Hexagonal CdAl3 from first principles

The starting structure is that of Al (P6_3/mmc), with 1/4 of the Al replaced by Cd in one ordered arrangement.

How was it computed?
Structure relaxed by PBEsol in the program VASP. Relaxed separately: the machine-learned potential PET-MAD-S 1.6 and LDA (our DFT code).

Computing times, on virtual CPUs of a shared Intel Xeon (Granite Rapids) server
Method | k-points | One run
PBEsol (VASP) | 13×13×4 | not given
LDA (our DFT code) | 13×13×4 | 5.1 s on 1 CPU
r2SCAN (our DFT code) | 13×13×4 | 14 s on 1 CPU
PET-MAD-S 1.6 | n/a | under 1 s on 1 CPU
One run is the wall time to compute the 4-atom cell from scratch, at fixed geometry with those k-points, plus any analysis of its bands, orbitals and charges, which differs between methods.

The density of states is a broadened average over interpolated bands, and can be 20% or more from the value at the Fermi level itself. The Fermi velocity is from interpolated bands, which at times puts it 10 to 20% too low.

Where are the atoms?
The crystal is hexagonal (P-6m2). Its primitive cell in POSCAR format:
CdAl3
1.0
2.9232 0 0
-1.4616 2.5316 0
0 0 9.5236
Al Cd
3 1
Direct
0.6667 0.3333 0.7373
0.6667 0.3333 0.2627
0.3333 0.6667 0.5
0 0 0

What does the calculation predict?
Property | PBEsol | PET-MAD-S 1.6 | LDA
Formation energy (eV/atom) | 0.063 | 0.099 | 0.057
Volume per atom (Å³) | 17.62 | 17.57 | 17.10
Bulk modulus (GPa) | 75 | 76 | 79
Density of states at E_F (states/eV per atom) | 0.31 | n/a | 0.30
Shear modulus (GPa) | 24 | 21 | 24
Debye temperature from elasticity (K) | 297 | 275 | 297
Highest phonon at Γ (cm⁻¹) | 306 | 309 | 305
Mean Fermi velocity (10⁵ m/s) | 10.9 | n/a | 10.9

It has no band gap in PBEsol, and the states at the Fermi level are mainly Al p and Al s. With 18×18×5 k-points in place of 13×13×4, PBEsol gives a density of states at E_F of 0.38 states/eV per atom and a mean Fermi velocity of 10.0 × 10⁵ m/s.

What is known of its stability?
At 0 K, PBEsol finds no imaginary vibration at the zone centre. In PBEsol it is unstable against its elements.